Relaxed structures: Fe2W

In Fe2W, every W atom was replaced by Mo, Ta or Re. Each began in the structure of Fe2W, and the atoms and the lattice relaxed within its symmetry.

Fe2Ta (P63/mmc), held on the lattice of Fe2W, spin-polarized, relaxed in PBE (VASP) (doubtful):
{"group": "P6_3/mmc", "cell": {"a": 4.666, "c": 7.78}, "sites": [["Fe", "2a", 0, 0, 0], ["Fe", "6h", 0.1706, 0.3413, 0.25], ["Ta", "4f", "1/3", "2/3", 0.5665]]}
